Computed properties of MnFeCo2 (P2/m)

The starting structure is that of CoFe (Cmmm), with half of the Fe replaced by Mn in one ordered arrangement.

How was it computed?
PBE: plane-wave DFT (VASP), gave the structure

Computing times, on virtual CPUs of a shared server
Method | k-points | One run
PBE (VASP) | 15×9×8 | 3.5 min on 6 CPUs
One run is the wall time to compute the 4-atom cell from scratch, at fixed geometry with those k-points, plus any analysis of its bands, orbitals and charges, which differs between methods.

The density of states is a broadened average over interpolated bands, and can be 20% or more from the value at the Fermi level itself. The formation energy's elemental references include antiferromagnetic fcc Mn. The Fermi velocity is from interpolated bands, which at times puts it 10 to 20% too low. Bulk MnFeCo2 was computed with parallel spins. At its relaxed geometry under PBE, one antiparallel start ends about 120 meV per magnetic atom higher, and no other order was tried.

Where are the atoms?
The crystal is monoclinic (P2/m). Its primitive cell in extended XYZ format, in Å:
4
Lattice="2.476 0 0 0 4.0142 0 -0.7688 0 4.645" pbc="T T T"
Mn 1.238 2.007 0
Fe -0.384 2.007 2.322
Co 1.304 0 3.477
Co 0.404 0 1.168

What does the calculation predict?
Formation energy (eV/atom): PBE gives 0.058
Spin moment per atom (μB): PBE gives 2.16
Volume per atom (Å³): PBE gives 11.54
Density of states at E_F (states/eV per atom): PBE gives 1.01
Mean Fermi velocity (10⁵ m/s): PBE gives 2.7

It has no band gap in PBE, and the states at the Fermi level are mainly Co d and Mn d. In Quantum ESPRESSO, PBE gives a density of states at E_F of 0.91 states/eV per atom. The machine-learned potential MACE-MPA-0 has no result, as it relaxes the parent to another structure.

What is known of its stability?
In PBE it is unstable against its elements.